Relaxed structures: MoReSn2S8

The amount of Al in MoReSn2S8 was varied, by putting it in place of one Sn atom in cells of 48 and 24 atoms. In each cell the atoms and the lattice relaxed.

Al substituting for Sn in MoReSn2S8 (P-6m2), 12.5% Al, relaxed in r2SCAN+D3(BJ) (our DFT code):
{"group": "P3m1", "cell": {"a": 6.744, "c": 24.113}, "sites": [["Al", "1a", 0, 0, 0.2472], ["Mo", "1c", "2/3", "1/3", 0.4991], ["Mo", "3d", 0.1667, 0.3333, 0.4991], ["Re", "1c", "2/3", "1/3", 0.0023], ["Re", "3d", 0.1556, 0.3112, 0.0021], ["S", "1a", 0, 0, 0.0648], ["S", "1a", 0, 0, 0.4371], ["S", "1a", 0, 0, 0.561], ["S", "1a", 0, 0, 0.9396], ["S", "1c", "2/3", "1/3", 0.1801], ["S", "1c", "2/3", "1/3", 0.3148], ["S", "1c", "2/3", "1/3", 0.6839], ["S", "1c", "2/3", "1/3", 0.8189], ["S", "3d", 0.0002, 0.5001, 0.437], ["S", "3d", 0.0063, 0.5031, 0.9444], ["S", "3d", 0.0065, 0.5033, 0.0604], ["S", "3d", 0.1594, 0.3188, 0.3124], ["S", "3d", 0.1599, 0.3198, 0.1818], ["S", "3d", 0.1667, 0.3333, 0.684], ["S", "3d", 0.1668, 0.3335, 0.8189], ["S", "3d", 0.5, 0, 0.561], ["Sn", "1a", 0, 0, 0.7512], ["Sn", "3d", 0.0017, 0.5009, 0.2477], ["Sn", "3d", 0.5001, 0.0001, 0.7512]]}

Al substituting for Sn in MoReSn2S8 (P-6m2), 12.5% Al, relaxed in rVV10 (VASP):
{"group": "P3m1", "cell": {"a": 6.88, "c": 23.99}, "sites": [["Al", "1a", 0, 0, 0.2472], ["Mo", "1c", "2/3", "1/3", 0.4991], ["Mo", "3d", 0.1667, 0.3333, 0.4991], ["Re", "1c", "2/3", "1/3", 0.0018], ["Re", "3d", 0.1663, 0.3326, 0.0016], ["S", "1a", 0, 0, 0.0621], ["S", "1a", 0, 0, 0.4361], ["S", "1a", 0, 0, 0.5621], ["S", "1a", 0, 0, 0.9416], ["S", "1c", "2/3", "1/3", 0.1783], ["S", "1c", "2/3", "1/3", 0.3161], ["S", "1c", "2/3", "1/3", 0.6827], ["S", "1c", "2/3", "1/3", 0.8213], ["S", "3d", 0.0001, 0.5, 0.9419], ["S", "3d", 0.0002, 0.5001, 0.436], ["S", "3d", 0.0008, 0.5004, 0.0621], ["S", "3d", 0.1586, 0.3171, 0.3136], ["S", "3d", 0.159, 0.318, 0.1802], ["S", "3d", 0.1667, 0.3333, 0.6827], ["S", "3d", 0.1667, 0.3334, 0.8213], ["S", "3d", 0.5, 0.0001, 0.562], ["Sn", "1a", 0, 0, 0.7517], ["Sn", "3d", 0.0021, 0.5011, 0.2476], ["Sn", "3d", 0.5, 0, 0.7517]]}

Al substituting for Sn in MoReSn2S8 (P-6m2), 12.5% Al, relaxed in r2SCAN+rVV10 (our DFT code):
{"group": "P3m1", "cell": {"a": 6.75, "c": 24.202}, "sites": [["Al", "1a", 0, 0, 0.247], ["Mo", "1c", "2/3", "1/3", 0.4991], ["Mo", "3d", 0.1667, 0.3333, 0.4991], ["Re", "1c", "2/3", "1/3", 0.002], ["Re", "3d", 0.1555, 0.311, 0.0019], ["S", "1a", 0, 0, 0.0645], ["S", "1a", 0, 0, 0.4372], ["S", "1a", 0, 0, 0.5609], ["S", "1a", 0, 0, 0.9395], ["S", "1c", "2/3", "1/3", 0.1801], ["S", "1c", "2/3", "1/3", 0.3145], ["S", "1c", "2/3", "1/3", 0.6844], ["S", "1c", "2/3", "1/3", 0.8192], ["S", "3d", 0.0001, 0.5001, 0.4372], ["S", "3d", 0.0064, 0.5032, 0.9444], ["S", "3d", 0.0066, 0.5033, 0.06], ["S", "3d", 0.1595, 0.3189, 0.3121], ["S", "3d", 0.1599, 0.3198, 0.1818], ["S", "3d", 0.1667, 0.3333, 0.6845], ["S", "3d", 0.1668, 0.3335, 0.8192], ["S", "3d", 0.5, 0, 0.5609], ["Sn", "1a", 0, 0, 0.7517], ["Sn", "3d", 0.0017, 0.5009, 0.2475], ["Sn", "3d", 0.5001, 0.0002, 0.7516]]}

Al substituting for Sn in MoReSn2S8 (P-6m2), 12.5% Al, relaxed in HSE06+D3(BJ) (our DFT code):
{"group": "P3m1", "cell": {"a": 6.644, "c": 23.333}, "sites": [["Al", "1a", 0, 0, 0.2471], ["Mo", "1c", "2/3", "1/3", 0.4995], ["Mo", "3d", 0.1667, 0.3333, 0.4996], ["Re", "1c", "2/3", "1/3", 0.0016], ["Re", "3d", 0.1526, 0.3052, 0.0013], ["S", "1a", 0, 0, 0.0676], ["S", "1a", 0, 0, 0.4358], ["S", "1a", 0, 0, 0.5632], ["S", "1a", 0, 0, 0.9352], ["S", "1c", "2/3", "1/3", 0.1784], ["S", "1c", "2/3", "1/3", 0.317], ["S", "1c", "2/3", "1/3", 0.682], ["S", "1c", "2/3", "1/3", 0.821], ["S", "3d", 0.0003, 0.5001, 0.4357], ["S", "3d", 0.0091, 0.5046, 0.9422], ["S", "3d", 0.0097, 0.5048, 0.0612], ["S", "3d", 0.1592, 0.3184, 0.3143], ["S", "3d", 0.1601, 0.3201, 0.1801], ["S", "3d", 0.1664, 0.3329, 0.6823], ["S", "3d", 0.1671, 0.3342, 0.821], ["S", "3d", 0.5, 0.0001, 0.5632], ["Sn", "1a", 0, 0, 0.7516], ["Sn", "3d", 0.0015, 0.5008, 0.2479], ["Sn", "3d", 0.5001, 0.0002, 0.7512]]}

Al substituting for Sn in MoReSn2S8 (P-6m2), 25% Al, relaxed in r2SCAN+D3(BJ) (our DFT code):
24
Lattice="3.3678 0 0 -1.6839 2.9166 0 0 0 47.8536" pbc="T T T"
Re 1.684 0.972 0.247
S 0 1.944 1.696
S 1.684 0.972 4.461
Al 0 1.944 5.908
S 1.684 0.972 7.331
S 0 1.944 10.239
Mo 1.684 0.972 11.735
S 0 1.944 13.228
S 1.684 0.972 16.195
Sn 0 1.944 17.817
S 1.684 0.972 19.452
S 0 1.944 22.434
Re 1.684 0.972 23.848
S 0 1.944 25.261
S 1.684 0.972 28.235
Sn 0 1.944 29.869
S 1.684 0.972 31.494
S 0 1.944 34.481
Mo 1.684 0.972 35.976
S 0 1.944 37.471
S 1.684 0.972 40.455
Sn 0 1.944 42.08
S 1.684 0.972 43.714
S 0 1.944 46.69

Al substituting for Sn in MoReSn2S8 (P-6m2), 25% Al, relaxed in rVV10 (VASP):
24
Lattice="3.4279 0 0 -1.714 2.9687 0 0 0 47.74" pbc="T T T"
Re 1.714 0.99 0.223
S 0 1.979 1.701
S 1.714 0.99 4.438
Al 0 1.979 5.907
S 1.714 0.99 7.342
S 0 1.979 10.211
Mo 1.714 0.99 11.726
S 0 1.979 13.239
S 1.714 0.99 16.128
Sn 0 1.979 17.783
S 1.714 0.99 19.457
S 0 1.979 22.343
Re 1.714 0.99 23.785
S 0 1.979 25.227
S 1.714 0.99 28.121
Sn 0 1.979 29.794
S 1.714 0.99 31.453
S 0 1.979 34.372
Mo 1.714 0.99 35.889
S 0 1.979 37.405
S 1.714 0.99 40.317
Sn 0 1.979 41.976
S 1.714 0.99 43.648
S 0 1.979 46.527

Al substituting for Sn in MoReSn2S8 (P-6m2), 25% Al, relaxed in r2SCAN+rVV10 (our DFT code):
24
Lattice="3.3709 0 0 -1.6855 2.9193 0 0 0 48.0358" pbc="T T T"
Re 1.685 0.973 0.251
S 0 1.946 1.701
S 1.685 0.973 4.475
Al 0 1.946 5.927
S 1.685 0.973 7.353
S 0 1.946 10.281
Mo 1.685 0.973 11.779
S 0 1.946 13.274
S 1.685 0.973 16.264
Sn 0 1.946 17.888
S 1.685 0.973 19.526
S 0 1.946 22.518
Re 1.685 0.973 23.934
S 0 1.946 25.35
S 1.685 0.973 28.343
Sn 0 1.946 29.98
S 1.685 0.973 31.607
S 0 1.946 34.617
Mo 1.685 0.973 36.115
S 0 1.946 37.612
S 1.685 0.973 40.618
Sn 0 1.946 42.245
S 1.685 0.973 43.881
S 0 1.946 46.874

Al substituting for Sn in MoReSn2S8 (P-6m2), 25% Al, relaxed in HSE06+D3(BJ) (our DFT code):
24
Lattice="3.3188 0 0 -1.6594 2.8742 0 0 0 46.2262" pbc="T T T"
Re 1.659 0.958 0.229
S 0 1.916 1.679
S 1.659 0.958 4.231
Al 0 1.916 5.699
S 1.659 0.958 7.139
S 0 1.916 9.882
Mo 1.659 0.958 11.373
S 0 1.916 12.857
S 1.659 0.958 15.615
Sn 0 1.916 17.225
S 1.659 0.958 18.856
S 0 1.916 21.622
Re 1.659 0.958 23.033
S 0 1.916 24.441
S 1.659 0.958 27.223
Sn 0 1.916 28.85
S 1.659 0.958 30.466
S 0 1.916 33.255
Mo 1.659 0.958 34.741
S 0 1.916 36.228
S 1.659 0.958 39.016
Sn 0 1.916 40.633
S 1.659 0.958 42.256
S 0 1.916 45.053
